Relaxed structures: HfNi2Si2

A uniaxial stress strained HfNi2Si2 along [001]. Positive strain is tensile. The atoms and the rest of the lattice relaxed, so that the only stress is the imposed one.

HfNi2Si2 (I4/mmm), relaxed in MS-B86bl (VASP):
{"group": "I4/mmm", "cell": {"a": 3.732, "c": 9.586}, "sites": [["Hf", "2a", 0, 0, 0], ["Ni", "4d", 0, 0.5, 0.25], ["Si", "4e", 0, 0, 0.3805]]}

HfNi2Si2 (I4/mmm), relaxed in revTPSS (VASP):
{"group": "I4/mmm", "cell": {"a": 3.704, "c": 9.606}, "sites": [["Hf", "2a", 0, 0, 0], ["Ni", "4d", 0, 0.5, 0.25], ["Si", "4e", 0, 0, 0.3812]]}

HfNi2Si2 (I4/mmm), -2% uniaxial strain along [001], relaxed in r2SCAN (our DFT code):
{"group": "I4/mmm", "cell": {"a": 3.755, "c": 9.428}, "sites": [["Hf", "2a", 0, 0, 0], ["Ni", "4d", 0, 0.5, 0.25], ["Si", "4e", 0, 0, 0.3788]]}

HfNi2Si2 (I4/mmm), -2% uniaxial strain along [001], relaxed in LDA (VASP):
{"group": "I4/mmm", "cell": {"a": 3.719, "c": 9.335}, "sites": [["Hf", "2a", 0, 0, 0], ["Ni", "4d", 0, 0.5, 0.25], ["Si", "4e", 0, 0, 0.3787]]}

HfNi2Si2 (I4/mmm), -2% uniaxial strain along [001], relaxed in MS-B86bl (VASP):
{"group": "I4/mmm", "cell": {"a": 3.763, "c": 9.395}, "sites": [["Hf", "2a", 0, 0, 0], ["Ni", "4d", 0, 0.5, 0.25], ["Si", "4e", 0, 0, 0.3788]]}

HfNi2Si2 (I4/mmm), -2% uniaxial strain along [001], relaxed in revTPSS (VASP):
{"group": "I4/mmm", "cell": {"a": 3.735, "c": 9.412}, "sites": [["Hf", "2a", 0, 0, 0], ["Ni", "4d", 0, 0.5, 0.25], ["Si", "4e", 0, 0, 0.3795]]}

HfNi2Si2 (I4/mmm), -2% uniaxial strain along [001], relaxed in HSE06 (our DFT code):
{"group": "I4/mmm", "cell": {"a": 3.783, "c": 9.31}, "sites": [["Hf", "2a", 0, 0, 0], ["Ni", "4d", 0, 0.5, 0.25], ["Si", "4e", 0, 0, 0.3768]]}

HfNi2Si2 (I4/mmm), -1% uniaxial strain along [001], relaxed in r2SCAN (our DFT code):
{"group": "I4/mmm", "cell": {"a": 3.739, "c": 9.524}, "sites": [["Hf", "2a", 0, 0, 0], ["Ni", "4d", 0, 0.5, 0.25], ["Si", "4e", 0, 0, 0.3797]]}

HfNi2Si2 (I4/mmm), -1% uniaxial strain along [001], relaxed in LDA (VASP):
{"group": "I4/mmm", "cell": {"a": 3.704, "c": 9.43}, "sites": [["Hf", "2a", 0, 0, 0], ["Ni", "4d", 0, 0.5, 0.25], ["Si", "4e", 0, 0, 0.3795]]}

HfNi2Si2 (I4/mmm), -1% uniaxial strain along [001], relaxed in MS-B86bl (VASP):
{"group": "I4/mmm", "cell": {"a": 3.747, "c": 9.491}, "sites": [["Hf", "2a", 0, 0, 0], ["Ni", "4d", 0, 0.5, 0.25], ["Si", "4e", 0, 0, 0.3796]]}

HfNi2Si2 (I4/mmm), -1% uniaxial strain along [001], relaxed in revTPSS (VASP):
{"group": "I4/mmm", "cell": {"a": 3.72, "c": 9.508}, "sites": [["Hf", "2a", 0, 0, 0], ["Ni", "4d", 0, 0.5, 0.25], ["Si", "4e", 0, 0, 0.3803]]}

HfNi2Si2 (I4/mmm), -1% uniaxial strain along [001], relaxed in HSE06 (our DFT code):
{"group": "I4/mmm", "cell": {"a": 3.767, "c": 9.405}, "sites": [["Hf", "2a", 0, 0, 0], ["Ni", "4d", 0, 0.5, 0.25], ["Si", "4e", 0, 0, 0.3777]]}

HfNi2Si2 (I4/mmm), +1% uniaxial strain along [001], relaxed in r2SCAN (our DFT code):
{"group": "I4/mmm", "cell": {"a": 3.71, "c": 9.717}, "sites": [["Hf", "2a", 0, 0, 0], ["Ni", "4d", 0, 0.5, 0.25], ["Si", "4e", 0, 0, 0.3812]]}

HfNi2Si2 (I4/mmm), +1% uniaxial strain along [001], relaxed in LDA (VASP):
{"group": "I4/mmm", "cell": {"a": 3.674, "c": 9.62}, "sites": [["Hf", "2a", 0, 0, 0], ["Ni", "4d", 0, 0.5, 0.25], ["Si", "4e", 0, 0, 0.3811]]}

HfNi2Si2 (I4/mmm), +1% uniaxial strain along [001], relaxed in MS-B86bl (VASP):
{"group": "I4/mmm", "cell": {"a": 3.716, "c": 9.683}, "sites": [["Hf", "2a", 0, 0, 0], ["Ni", "4d", 0, 0.5, 0.25], ["Si", "4e", 0, 0, 0.3813]]}

HfNi2Si2 (I4/mmm), +1% uniaxial strain along [001], relaxed in revTPSS (VASP):
{"group": "I4/mmm", "cell": {"a": 3.69, "c": 9.7}, "sites": [["Hf", "2a", 0, 0, 0], ["Ni", "4d", 0, 0.5, 0.25], ["Si", "4e", 0, 0, 0.3819]]}

HfNi2Si2 (I4/mmm), +1% uniaxial strain along [001], relaxed in HSE06 (our DFT code):
{"group": "I4/mmm", "cell": {"a": 3.736, "c": 9.595}, "sites": [["Hf", "2a", 0, 0, 0], ["Ni", "4d", 0, 0.5, 0.25], ["Si", "4e", 0, 0, 0.3794]]}

HfNi2Si2 (I4/mmm), +2% uniaxial strain along [001], relaxed in r2SCAN (our DFT code):
{"group": "I4/mmm", "cell": {"a": 3.696, "c": 9.813}, "sites": [["Hf", "2a", 0, 0, 0], ["Ni", "4d", 0, 0.5, 0.25], ["Si", "4e", 0, 0, 0.3819]]}

HfNi2Si2 (I4/mmm), +2% uniaxial strain along [001], relaxed in LDA (VASP):
{"group": "I4/mmm", "cell": {"a": 3.66, "c": 9.716}, "sites": [["Hf", "2a", 0, 0, 0], ["Ni", "4d", 0, 0.5, 0.25], ["Si", "4e", 0, 0, 0.3818]]}

HfNi2Si2 (I4/mmm), +2% uniaxial strain along [001], relaxed in MS-B86bl (VASP):
{"group": "I4/mmm", "cell": {"a": 3.702, "c": 9.778}, "sites": [["Hf", "2a", 0, 0, 0], ["Ni", "4d", 0, 0.5, 0.25], ["Si", "4e", 0, 0, 0.382]]}

HfNi2Si2 (I4/mmm), +2% uniaxial strain along [001], relaxed in revTPSS (VASP):
{"group": "I4/mmm", "cell": {"a": 3.676, "c": 9.796}, "sites": [["Hf", "2a", 0, 0, 0], ["Ni", "4d", 0, 0.5, 0.25], ["Si", "4e", 0, 0, 0.3826]]}

HfNi2Si2 (I4/mmm), +2% uniaxial strain along [001], relaxed in HSE06 (our DFT code):
{"group": "I4/mmm", "cell": {"a": 3.721, "c": 9.69}, "sites": [["Hf", "2a", 0, 0, 0], ["Ni", "4d", 0, 0.5, 0.25], ["Si", "4e", 0, 0, 0.3802]]}

HfNi2Si2 (I4/mmm), +2% uniaxial strain along [001], other dimensions held, relaxed in r2SCAN (our DFT code):
{"group": "I4/mmm", "cell": {"a": 3.724, "c": 9.813}, "sites": [["Hf", "2a", 0, 0, 0], ["Ni", "4d", 0, 0.5, 0.25], ["Si", "4e", 0, 0, 0.3813]]}

HfNi2Si2 (I4/mmm), +2% uniaxial strain along [001], other dimensions held, relaxed in LDA (VASP):
{"group": "I4/mmm", "cell": {"a": 3.688, "c": 9.716}, "sites": [["Hf", "2a", 0, 0, 0], ["Ni", "4d", 0, 0.5, 0.25], ["Si", "4e", 0, 0, 0.3812]]}

HfNi2Si2 (I4/mmm), +2% uniaxial strain along [001], other dimensions held, relaxed in MS-B86bl (VASP):
{"group": "I4/mmm", "cell": {"a": 3.732, "c": 9.778}, "sites": [["Hf", "2a", 0, 0, 0], ["Ni", "4d", 0, 0.5, 0.25], ["Si", "4e", 0, 0, 0.3814]]}

HfNi2Si2 (I4/mmm), +2% uniaxial strain along [001], other dimensions held, relaxed in revTPSS (VASP):
{"group": "I4/mmm", "cell": {"a": 3.705, "c": 9.796}, "sites": [["Hf", "2a", 0, 0, 0], ["Ni", "4d", 0, 0.5, 0.25], ["Si", "4e", 0, 0, 0.382]]}

HfNi2Si2 (I4/mmm), +2% uniaxial strain along [001], other dimensions held, relaxed in HSE06 (our DFT code):
{"group": "I4/mmm", "cell": {"a": 3.751, "c": 9.69}, "sites": [["Hf", "2a", 0, 0, 0], ["Ni", "4d", 0, 0.5, 0.25], ["Si", "4e", 0, 0, 0.3796]]}
